Relaxed structures: PbS

Biaxial strain was applied to PbS in the (001) plane. Positive strain is tensile. The atoms and the rest of the lattice relaxed, so that the only stress is the imposed one.

PbS (Fm-3m), +1% biaxial strain in the (001) plane, relaxed in r2SCAN (VASP):
{"group": "I4/mmm", "cell": {"a": 4.267, "c": 5.96}, "sites": [["Pb", "2a", 0, 0, 0], ["S", "2b", 0, 0, 0.5]]}

PbS (Fm-3m), +1% biaxial strain in the (001) plane, relaxed in PBEsol (VASP):
{"group": "I4/mmm", "cell": {"a": 4.215, "c": 5.889}, "sites": [["Pb", "2a", 0, 0, 0], ["S", "2b", 0, 0, 0.5]]}

PbS (Fm-3m), +2% biaxial strain in the (001) plane, relaxed in r2SCAN (VASP):
{"group": "I4/mmm", "cell": {"a": 4.309, "c": 5.945}, "sites": [["Pb", "2a", 0, 0, 0], ["S", "2b", 0, 0, 0.5]]}

PbS (Fm-3m), +2% biaxial strain in the (001) plane, relaxed in PBEsol (VASP):
{"group": "I4/mmm", "cell": {"a": 4.257, "c": 5.877}, "sites": [["Pb", "2a", 0, 0, 0], ["S", "2b", 0, 0, 0.5]]}

PbS (Fm-3m), +2% biaxial strain in the (001) plane, relaxed in PBE (GPAW):
{"group": "I4/mmm", "cell": {"a": 4.328, "c": 5.969}, "sites": [["Pb", "2a", 0, 0, 0], ["S", "2b", 0, 0, 0.5]]}

PbS (Fm-3m), +3% biaxial strain in the (001) plane, relaxed in r2SCAN (VASP):
{"group": "I4/mmm", "cell": {"a": 4.351, "c": 5.93}, "sites": [["Pb", "2a", 0, 0, 0], ["S", "2b", 0, 0, 0.5]]}

PbS (Fm-3m), +3% biaxial strain in the (001) plane, relaxed in PBEsol (VASP):
{"group": "I4/mmm", "cell": {"a": 4.298, "c": 5.865}, "sites": [["Pb", "2a", 0, 0, 0], ["S", "2b", 0, 0, 0.5]]}

PbS (Fm-3m), +3% biaxial strain in the (001) plane, relaxed in PBE (GPAW):
{"group": "I4/mmm", "cell": {"a": 4.37, "c": 5.954}, "sites": [["Pb", "2a", 0, 0, 0], ["S", "2b", 0, 0, 0.5]]}

PbS (Fm-3m), +3% biaxial strain in the (001) plane, other dimensions held, relaxed in r2SCAN (VASP):
{"group": "I4/mmm", "cell": {"a": 4.351, "c": 5.975}, "sites": [["Pb", "2a", 0, 0, 0], ["S", "2b", 0, 0, 0.5]]}

PbS (Fm-3m), +3% biaxial strain in the (001) plane, other dimensions held, relaxed in PBEsol (VASP):
{"group": "I4/mmm", "cell": {"a": 4.298, "c": 5.902}, "sites": [["Pb", "2a", 0, 0, 0], ["S", "2b", 0, 0, 0.5]]}

PbS (Fm-3m), +3% biaxial strain in the (001) plane, other dimensions held, relaxed in PBE (GPAW):
{"group": "I4/mmm", "cell": {"a": 4.37, "c": 6.001}, "sites": [["Pb", "2a", 0, 0, 0], ["S", "2b", 0, 0, 0.5]]}
